Tetragonal BaMg2AgAl from first principles

BaMg2AgAl was built from BaMg2AgZn (I4mm) by replacing Zn by Al.

How was it computed?
r2SCAN: meta-GGA DFT (our DFT code), gave the structure
HSE06: hybrid DFT (our DFT code), relaxed for itself

Computing times, on virtual CPUs of a shared AMD EPYC server
Method | k-points | One run
r2SCAN (our DFT code) | 9×9×9 | 58 s on 1 CPU
r2SCAN+SOC (our DFT code) | 9×9×9 | 2.1 min on 1 CPU
HISS+SOC (our DFT code) | 7×7×7 | 2.4 min on 16 CPUs
HSE06 (our DFT code) | 7×7×7 | 89 s on 4 CPUs
One run is the wall time to compute the 5-atom cell from scratch, at fixed geometry with those k-points, plus any analysis of its bands, orbitals and charges, which differs between methods.

The plasma energy is the unscreened one, from the bands' slopes on the Fermi surface, which was sampled on a fine grid of its own, and not on the k-mesh. It is not the plasmon's energy, which is shifted by transitions between bands. Among metals that have been measured, Drude fits to optical data mostly come within 10% of such values for simple and noble metals. They are up to about 40% lower for transition metals and their compounds, and lower still for strongly correlated ones. The mean over directions is a root mean square. The resistivity is only the part that phonons cause in a perfect, ordered crystal, by the Boltzmann equation with harmonic phonons and no thermal expansion. In tests, half of 74 compounds measured 1.1 to 2 times r2SCAN's value, or 1.2 to 2.1 times PBEsol's, in part from their defects. A quarter measured more, carbides often several times as much, and a few about a third less than was computed. The mean over directions is the inverse of the mean conductivity, and is near a polycrystal's value. HSE06 tends to make a metal's bands too wide and its moments too large, so a GGA is often nearer to measurement.

Where are the atoms?
data_BaMg2AgAl
_symmetry_space_group_name_H-M 'I4mm'
_symmetry_Int_Tables_number 107
_cell_length_a 4.876
_cell_length_b 4.876
_cell_length_c 11.398
_cell_angle_alpha 90
_cell_angle_beta 90
_cell_angle_gamma 90
loop_
_atom_site_label
_atom_site_fract_x
_atom_site_fract_y
_atom_site_fract_z
Mg1 0 0.5 0.2537
Al1 0 0 0.3874
Ag1 0 0 0.6176
Ba1 0 0 0.9977

What does the calculation predict?
Formation energy (eV/atom): r2SCAN gives −0.168, HSE06 gives −0.172
Volume per atom (Å³): r2SCAN gives 27.10, HSE06 gives 27.37
Resistivity from phonons at 300 K (mean over directions), in μΩ cm: r2SCAN gives 38.2
Drude plasma energy (mean over directions), in eV: r2SCAN gives 3.78

It has no band gap in r2SCAN. It has none in HISS+SOC or HSE06 either. LDA in the program GPAW disagrees on the volume per atom, giving 25.18 Å³.

What is known of its stability?
At 0 K, r2SCAN finds no imaginary vibration in a supercell of 135 atoms.